Relaxed structures: Ni

Superlattices of Ni and Co were built with (001) interfaces. Each has n planes of Ni and then n of Co, and n was varied. Each stands free: its atoms and lattice relaxed, so the two kinds of layer share one in-plane lattice. The two pure crystals are given unstrained, in the same structure.

Ni (Fm-3m), spin-polarized, relaxed in PBEsol (VASP):
{"group": "Fm-3m", "cell": {"a": 3.463}, "sites": [["Ni", "4a", 0, 0, 0]]}

CoNi (P4/mmm), 1 + 1 superlattice, spin-polarized, relaxed in PBEsol (VASP):
{"group": "P4/mmm", "cell": {"a": 2.422, "c": 3.536}, "sites": [["Co", "1a", 0, 0, 0], ["Ni", "1d", 0.5, 0.5, 0.5]]}

CoNi (P4/mmm), 1 + 1 superlattice, spin-polarized, relaxed in LDA (GPAW):
{"group": "P4/mmm", "cell": {"a": 2.402, "c": 3.492}, "sites": [["Co", "1a", 0, 0, 0], ["Ni", "1d", 0.5, 0.5, 0.5]]}

CoNi (P4/nmm), 2 + 2 superlattice, spin-polarized, relaxed in PBEsol (VASP):
{"group": "P4/nmm", "origin": 2, "cell": {"a": 2.439, "c": 6.958}, "sites": [["Co", "2c", 0.25, 0.25, 0.376], ["Ni", "2c", 0.25, 0.25, 0.8731]]}

CoNi (P4/nmm), 2 + 2 superlattice, spin-polarized, relaxed in LDA (SIESTA):
{"group": "P4/nmm", "origin": 2, "cell": {"a": 2.411, "c": 6.888}, "sites": [["Co", "2c", 0.25, 0.25, 0.3757], ["Ni", "2c", 0.25, 0.25, 0.8736]]}

CoNi (P4/mmm), 3 + 3 superlattice, spin-polarized, relaxed in PBEsol (VASP):
{"group": "P4/mmm", "cell": {"a": 2.443, "c": 10.411}, "sites": [["Co", "1d", 0.5, 0.5, 0.5], ["Co", "2g", 0, 0, 0.3343], ["Ni", "1a", 0, 0, 0], ["Ni", "2h", 0.5, 0.5, 0.168]]}

CoNi (P4/mmm), 3 + 3 superlattice, spin-polarized, relaxed in LDA (SIESTA):
{"group": "P4/mmm", "cell": {"a": 2.413, "c": 10.321}, "sites": [["Co", "1d", 0.5, 0.5, 0.5], ["Co", "2g", 0, 0, 0.3336], ["Ni", "1a", 0, 0, 0], ["Ni", "2h", 0.5, 0.5, 0.1674]]}

CoNi (P4/nmm), 4 + 4 superlattice, spin-polarized, relaxed in PBEsol (VASP):
{"group": "P4/nmm", "origin": 2, "cell": {"a": 2.444, "c": 13.878}, "sites": [["Co", "2c", 0.25, 0.25, 0.3135], ["Co", "2c", 0.25, 0.25, 0.5624], ["Ni", "2c", 0.25, 0.25, 0.0623], ["Ni", "2c", 0.25, 0.25, 0.8115]]}

CoNi (P4/nmm), 4 + 4 superlattice, spin-polarized, relaxed in LDA (SIESTA):
{"group": "P4/nmm", "origin": 2, "cell": {"a": 2.414, "c": 13.748}, "sites": [["Co", "2c", 0.25, 0.25, 0.3129], ["Co", "2c", 0.25, 0.25, 0.5627], ["Ni", "2c", 0.25, 0.25, 0.0622], ["Ni", "2c", 0.25, 0.25, 0.8121]]}
